Crystal record: Pb2SrIrO6 (Fm-3m)

This crystal was built from Ba2SrIrO6 (Fm-3m) by replacing Ba by Pb.

The geometry is from PBEsol (VASP, 520 eV cutoff) under symmetry constraints. Values from the machine-learned potential MACE-MPA-0 follow a separate relaxation.

Computing times, on virtual CPUs of a shared server
Method | k-points | One run
PBEsol (VASP) | 6×6×6 | 98 s on 1 CPU
r2SCAN (VASP) | 6×6×6 | 4.2 min on 1 CPU
MACE-MPA-0 | n/a | under 1 s on 1 CPU
One run is the wall time to compute the 10-atom cell from scratch, at fixed geometry with those k-points, plus any analysis of its bands, orbitals and charges, which differs between methods.

A machine-learned potential finds that this structure, once disturbed, distorts and gains at least 142 meV per atom. The density of states is a broadened average over interpolated bands, and can be 20% or more from the value at the Fermi level itself.

The crystal is cubic (Fm-3m). Its primitive cell in extended XYZ format, in Å:
10
Lattice="0 4.2147 4.2147 4.2147 0 4.2147 4.2147 4.2147 0" pbc="T T T"
O 2.318 4.215 4.215
O 4.215 6.112 4.215
O 4.215 4.215 2.318
O 4.215 4.215 6.112
O 4.215 2.318 4.215
O 6.112 4.215 4.215
Sr 0 0 0
Pb 6.322 6.322 6.322
Pb 2.107 2.107 2.107
Ir 4.215 4.215 4.215

Property | PBEsol | MACE-MPA-0
Formation energy (eV/atom) | −1.256 | −1.353
Volume per atom (Å³) | 14.97 | 15.83
Density of states at E_F (states/eV per atom) | 0.59 | n/a

It has no band gap in PBEsol, and the states at the Fermi level are mainly Ir d and O p.

At 0 K, MACE-MPA-0 finds it unstable, with imaginary vibration at the zone centre (down to 194i cm⁻¹).